Monoclinic WTiO4 from first principles

The starting structure is that of TiO2 (I4_1/amd), with 1/2 of the Ti replaced by W in one ordered arrangement.

Structure relaxed by PBE in the program VASP. Relaxed separately: the machine-learned potential MACE-MPA-0.

Computing times, on virtual CPUs of a shared server
Method | k-points | One run
PBE (VASP) | 9×9×4 | 4.2 min on 8 CPUs
MACE-MPA-0 | n/a | under 1 s on 1 CPU
One run is the wall time to compute the 12-atom cell from scratch, at fixed geometry with those k-points, plus any analysis of its bands, orbitals and charges, which differs between methods.

The density of states is a broadened average over interpolated bands, and can be 20% or more from the value at the Fermi level itself.

Formation energy (eV/atom): PBE gives −2.425
Volume per atom (Å³): PBE gives 11.85, MACE-MPA-0 gives 12.70
Density of states within 0.4 eV of E_F (states/eV per atom): PBE gives 0.19

It has no band gap in PBE, and the states at the Fermi level are mainly W d and Ti d.

At 0 K, MACE-MPA-0 finds it unstable, with imaginary vibration at the zone centre (down to 133i cm⁻¹).

Monoclinic, C2/m (No. 12), with a = 9.935 Å, b = 3.821 Å, c = 7.956 Å, β = 109.6°
O 4i (0.113, 0, 0.696), 4i (0.339, 0, 0.540), 4i (0.083, 0, 0.169), 4i (0.338, 0, 0.037)
Ti 4i (0.872, 0, 0.051)
W 4i (0.097, 0, 0.435)